Zr3CN (R32)

The starting structure is that of Zr3N2 (R-3c), with 1/2 of the N replaced by C in one ordered arrangement.

PBEsol: plane-wave DFT (VASP), gave the structure
MACE-MPA-0: machine-learned potential, relaxed for itself

Computing times, on virtual CPUs of a shared server
Method | k-points | One run
PBEsol (VASP) | 7×7×7 | 2.4 min on 2 CPUs
LAK (VASP) | 7×7×7 | 3.2 min on 6 CPUs
MACE-MPA-0 | n/a | under 1 s on 1 CPU
One run is the wall time to compute the 10-atom cell from scratch, at fixed geometry with those k-points, plus any analysis of its bands, orbitals and charges, which differs between methods.

The density of states is a broadened average over interpolated bands, and can be 20% or more from the value at the Fermi level itself. The formation energy's elemental references include diamond-cubic C.

The crystal is trigonal (R32). Its primitive cell in POSCAR format:
Zr3CN
1.0
2.8288 1.6332 5.2608
-2.8288 1.6332 5.2608
0 -3.2664 5.2608
C N Zr
2 2 6
Direct
0.5884 0.5884 0.5884
0.4116 0.4116 0.4116
0.089 0.089 0.089
0.911 0.911 0.911
0.6789 0.3211 0
0.3211 0 0.6789
0 0.6789 0.3211
0.5 0.8282 0.1718
0.1718 0.5 0.8282
0.8282 0.1718 0.5

Property | Method and value
Formation energy (eV/atom) | PBEsol gives −1.157, MACE-MPA-0 gives −1.107
Volume per atom (Å³) | PBEsol gives 14.58, MACE-MPA-0 gives 15.06
Bulk modulus (GPa) | MACE-MPA-0 gives 186
Density of states within 0.4 eV of E_F (states/eV per atom) | PBEsol gives 0.61

It has no band gap in PBEsol, and the states at the Fermi level are mainly Zr d.

At 0 K, MACE-MPA-0 finds no imaginary vibration in a supercell of 80 atoms.